Tetragonal Sm3YO4Br4 from first principles

This crystal was derived from SmOBr (P4/nmm) by replacing 25% of the Sm by Y in an ordered pattern.

Method
PBEsol: plane-wave DFT, gave the structure
SevenNet-0: machine-learned potential, relaxed for itself
HSE06: hybrid DFT, relaxed for itself

Computing times, on virtual CPUs of a shared AMD EPYC server
Method | k-points | One run
PBEsol | 6×6×6 | 2.1 min on 4 CPUs
HSE06 | 6×6×6 | 8.4 min on 16 CPUs
SevenNet-0 | n/a | under 1 s on 1 CPU
One run is the wall time to compute the 12-atom cell from scratch, at fixed geometry with those k-points, plus any analysis of its bands, orbitals and charges, which differs between methods.

PBEsol often misses the gap of magnetic compounds like this one. The formation energy's elemental references include the Br2 molecule. PBEsol: Without U the 4f levels lie too near the Fermi level. HSE06: An open 4f shell can settle in one of several states, which need not be the lowest. Bulk Sm3YO4Br4 was computed with parallel spins. At its relaxed geometry under PBEsol, the lower of two antiparallel starts ends about 90 meV per magnetic atom higher, and no other order was tried.

Properties
Method | Formation energy (eV/atom) | Spin moment per atom (μB) | Volume per atom (Å³) | Bulk modulus (GPa)
PBEsol | −2.813 | 1.25 | 20.38 | n/a
SevenNet-0 | −2.989 | n/a | 24.03 | 23
HSE06 | n/a | 1.25 | 22.92 | n/a

It has no band gap in PBEsol, and the states at the Fermi level are mainly Sm f.

Stability
At 0 K, SevenNet-0 finds no imaginary vibration in a supercell of 48 atoms. Its PBEsol energy of mixing from SmOBr and YOBr in the P4/nmm structure is +12 meV/atom.

Structure
The crystal is tetragonal, I4mm (No. 107), with a = 5.468 Å, c = 16.353 Å. Its sites are O 8c (0.252, 0.252, 0.2509); Br 2a (0, 0, 0.0815), 2a (0, 0, 0.5812), 4b (0, 1/2, 0.4183); Y 2a (0, 0, 0.8192); Sm 2a (0, 0, 0.3221), 4b (0, 1/2, 0.1778).